Relaxed structures: Co7Cu

Films of Co7Cu with (100) faces were cut to different thicknesses. Each has the bulk's composition, and bare surfaces. Indices refer to the conventional cell of the ordered crystal (Imm2). On the hexagonal axes of the simpler crystal in which Co and Cu aren't told apart, (100) is of the type {11-20}. The in-plane lattice was held at the bulk's, and all atoms relaxed.

The (100) surface of Co7Cu (Imm2), 3.7 Å film, spin-polarized, relaxed in r2SCAN:
24
Lattice="4.313 0 0 0 16.1892 0 0 0 15.4586" pbc="T T F"
Cu 3.497 0 6.481
Co 0.635 1.986 6.603
Co 3.599 4.099 6.57
Co 0.792 5.993 6.589
Co 3.683 8.095 6.553
Co 0.792 10.196 6.589
Co 3.599 12.091 6.57
Co 0.635 14.204 6.603
Co 1.391 0 7.729
Co 2.831 2.054 7.729
Co 1.401 3.979 7.729
Co 2.96 6.083 7.729
Cu 1.512 8.095 7.729
Co 2.96 10.106 7.729
Co 1.401 12.21 7.729
Co 2.831 14.135 7.729
Co 0.635 1.986 8.856
Co 3.599 4.099 8.889
Co 0.792 5.993 8.87
Co 3.683 8.095 8.906
Co 0.792 10.196 8.87
Co 3.599 12.091 8.889
Co 0.635 14.204 8.856
Cu 3.497 0 8.978

The (100) surface of Co7Cu (Imm2), 3.7 Å film, spin-polarized, relaxed in PBEsol:
24
Lattice="4.2749 0 0 0 15.9528 0 0 0 15.4586" pbc="T T F"
Cu 3.409 0 6.477
Co 0.645 2.002 6.598
Co 3.655 3.999 6.573
Co 0.687 5.982 6.589
Co 3.682 7.976 6.583
Co 0.687 9.971 6.589
Co 3.655 11.954 6.573
Co 0.645 13.951 6.598
Co 1.29 0 7.729
Co 2.821 2.022 7.729
Co 1.471 3.977 7.729
Co 2.865 5.927 7.729
Cu 1.564 7.976 7.729
Co 2.865 10.026 7.729
Co 1.471 11.976 7.729
Co 2.821 13.931 7.729
Co 0.645 2.002 8.86
Co 3.655 3.999 8.886
Co 0.687 5.982 8.87
Co 3.682 7.976 8.875
Co 0.687 9.971 8.87
Co 3.655 11.954 8.886
Co 0.645 13.951 8.86
Cu 3.409 0 8.981

The (100) surface of Co7Cu (Imm2), 4.9 Å film, spin-polarized, relaxed in r2SCAN:
32
Lattice="4.313 0 0 0 16.1892 0 0 0 16.688" pbc="T T F"
Cu 3.554 0 6.479
Co 0.711 1.99 6.61
Co 3.633 4.049 6.61
Co 0.69 5.992 6.624
Co 3.617 8.095 6.585
Co 0.69 10.197 6.624
Co 3.633 12.141 6.61
Co 0.711 14.199 6.61
Co 2.883 6.062 7.64
Co 2.883 10.127 7.64
Co 1.43 0 7.724
Co 2.875 2.031 7.668
Co 1.438 3.992 7.687
Cu 1.442 8.095 7.651
Co 1.438 12.198 7.687
Co 2.875 14.158 7.668
Cu 3.599 0 9.037
Co 0.726 2.033 9.048
Co 3.595 4.103 9.001
Co 0.719 6.064 9.02
Co 3.587 8.095 8.964
Co 0.719 10.125 9.02
Co 3.595 12.086 9.001
Co 0.726 14.157 9.048
Co 1.461 0 10.102
Co 2.846 2.103 10.064
Co 1.476 4.046 10.078
Co 2.867 6.104 10.078
Co 2.867 10.085 10.078
Co 1.476 12.143 10.078
Co 2.846 14.086 10.064
Cu 1.398 8.095 10.209

The (100) surface of Co7Cu (Imm2), 4.9 Å film, spin-polarized, relaxed in PBEsol:
32
Lattice="4.2749 0 0 0 15.9528 0 0 0 16.688" pbc="T T F"
Cu 3.543 0 6.417
Co 0.659 2.017 6.617
Co 3.638 4.009 6.622
Co 3.638 11.944 6.622
Co 0.659 13.936 6.617
Co 0.656 5.981 6.652
Co 3.608 7.976 6.686
Co 0.656 9.972 6.652
Co 1.433 0 7.636
Co 2.825 1.999 7.649
Co 2.825 13.954 7.649
Co 1.462 3.979 7.685
Co 2.834 5.947 7.7
Co 2.834 10.006 7.7
Co 1.462 11.974 7.685
Cu 1.467 7.976 7.77
Cu 3.604 0 8.918
Co 0.696 2.029 8.988
Co 3.599 3.997 9.003
Co 0.687 5.977 9.039
Co 0.687 9.976 9.039
Co 3.599 11.955 9.003
Co 0.696 13.923 8.988
Co 3.571 7.976 9.052
Co 1.471 0 10.002
Co 2.794 1.996 10.036
Co 2.794 13.957 10.036
Co 1.5 3.967 10.066
Co 2.797 5.96 10.071
Co 2.797 9.993 10.071
Co 1.5 11.985 10.066
Cu 1.406 7.976 10.271

The (100) surface of Co7Cu (Imm2), 6.1 Å film, spin-polarized, relaxed in r2SCAN:
40
Lattice="4.313 0 0 0 16.1892 0 0 0 17.9173" pbc="T T F"
Cu 3.531 0 6.462
Co 0.676 1.981 6.594
Co 3.599 4.053 6.601
Co 0.744 6.002 6.59
Co 3.64 8.095 6.592
Co 0.744 10.187 6.59
Co 3.599 12.136 6.601
Co 0.676 14.208 6.594
Co 1.43 0 7.735
Co 2.84 2.037 7.698
Co 1.416 4.003 7.685
Co 2.926 6.065 7.668
Cu 1.472 8.095 7.672
Co 2.926 10.125 7.668
Co 1.416 12.186 7.685
Co 2.84 14.152 7.698
Cu 3.585 0 8.959
Co 0.679 2.055 8.959
Co 3.586 4.079 8.959
Co 0.782 6.009 8.959
Co 3.634 8.095 8.959
Co 0.782 10.18 8.959
Co 3.586 12.111 8.959
Co 0.679 14.134 8.959
Co 1.43 0 10.183
Co 2.84 2.037 10.22
Co 1.416 4.003 10.232
Co 2.926 6.065 10.249
Cu 1.472 8.095 10.246
Co 2.926 10.125 10.249
Co 1.416 12.186 10.232
Co 2.84 14.152 10.22
Co 0.676 1.981 11.323
Co 3.599 4.053 11.317
Co 0.744 6.002 11.327
Co 3.64 8.095 11.325
Co 0.744 10.187 11.327
Co 3.599 12.136 11.317
Co 0.676 14.208 11.323
Cu 3.531 0 11.456

The (100) surface of Co7Cu (Imm2), 6.1 Å film, spin-polarized, relaxed in PBEsol:
40
Lattice="4.2749 0 0 0 15.9528 0 0 0 17.9173" pbc="T T F"
Cu 3.476 0 6.469
Co 0.674 1.987 6.612
Co 3.619 4.001 6.588
Co 0.687 5.967 6.601
Co 3.627 7.976 6.601
Co 0.687 9.986 6.601
Co 3.619 11.951 6.588
Co 0.674 13.966 6.612
Co 1.377 0 7.717
Co 2.833 2.021 7.687
Co 1.444 3.966 7.691
Co 2.851 5.951 7.689
Cu 1.487 7.976 7.698
Co 2.851 10.002 7.689
Co 1.444 11.987 7.691
Co 2.833 13.932 7.687
Cu 3.513 0 8.959
Co 0.71 2.029 8.959
Co 3.573 3.998 8.959
Co 0.731 5.943 8.959
Co 3.593 7.976 8.959
Co 0.731 10.01 8.959
Co 3.573 11.955 8.959
Co 0.71 13.923 8.959
Co 1.377 0 10.201
Co 2.833 2.021 10.23
Co 1.444 3.966 10.226
Co 2.851 5.951 10.228
Cu 1.487 7.976 10.219
Co 2.851 10.002 10.228
Co 1.444 11.987 10.226
Co 2.833 13.932 10.23
Co 0.674 1.987 11.305
Co 3.619 4.001 11.33
Co 0.687 5.967 11.316
Co 3.627 7.976 11.317
Co 0.687 9.986 11.316
Co 3.619 11.951 11.33
Co 0.674 13.966 11.305
Cu 3.476 0 11.448
